Computed properties of La2ZnSiO6 (P4/mmm)

The starting structure is that of LaAlO3 (Pm-3m), with Al replaced by equal parts of Zn and Si in one ordered arrangement.

Method
Structure relaxed by PBEsol in the program VASP. Also run on that structure: r2SCAN+rVV10 (VASP). Relaxed separately: the machine-learned potential SevenNet-l3i5.

Computing times, on virtual CPUs of a shared server
Method | k-points | One run
PBEsol (VASP) | 6×6×3 | 1.9 min on 1 CPU
r2SCAN+rVV10 (VASP) | 6×6×3 | 5.2 min on 2 CPUs
SevenNet-l3i5 | n/a | 1 s on 1 CPU
One run is the wall time to compute the 10-atom cell from scratch, at fixed geometry with those k-points, plus any analysis of its bands, orbitals and charges, which differs between methods.

A machine-learned potential finds that this structure, once disturbed, distorts and gains at least 133 meV per atom.

Structure
The crystal is tetragonal (P4/mmm). Its primitive cell in POSCAR format:
La2ZnSiO6
1.0
3.8182 0 0
0 3.8182 0
0 0 7.65
O Si Zn La
6 1 1 2
Direct
0.5 0 0
0 0.5 0
0 0 0.2204
0.5 0 0.5
0 0.5 0.5
0 0 0.7796
0 0 0
0 0 0.5
0.5 0.5 0.2633
0.5 0.5 0.7367

Zn has 6 O at 1.91 to 2.14 Å; Si has 6 O at 1.69 to 1.91 Å.

Properties
Property | Method and value
Band gap (eV) | PBEsol gives 0.65, r2SCAN+rVV10 gives 1.04
Formation energy (eV/atom) | PBEsol gives −2.862, SevenNet-l3i5 gives −2.716
Volume per atom (Å³) | PBEsol gives 11.15, SevenNet-l3i5 gives 11.53
Bulk modulus (GPa) | SevenNet-l3i5 gives 182
Harmonic-mean electron mass (m_e) | PBEsol gives 0.564
Highest TO phonon at Γ (cm⁻¹) | PBEsol gives 891, SevenNet-l3i5 gives 870

In PBEsol the gap is indirect; the valence edge is mainly O p and Zn d; the conduction edge is mainly La d. PBEsol in the program GPAW has no result, as it didn't converge within the allowed steps. PW91 in the program GPAW has no result, as it didn't converge within the allowed steps.

Stability
At 0 K, PBEsol finds it unstable, with imaginary vibration at the zone centre (down to 122i cm⁻¹).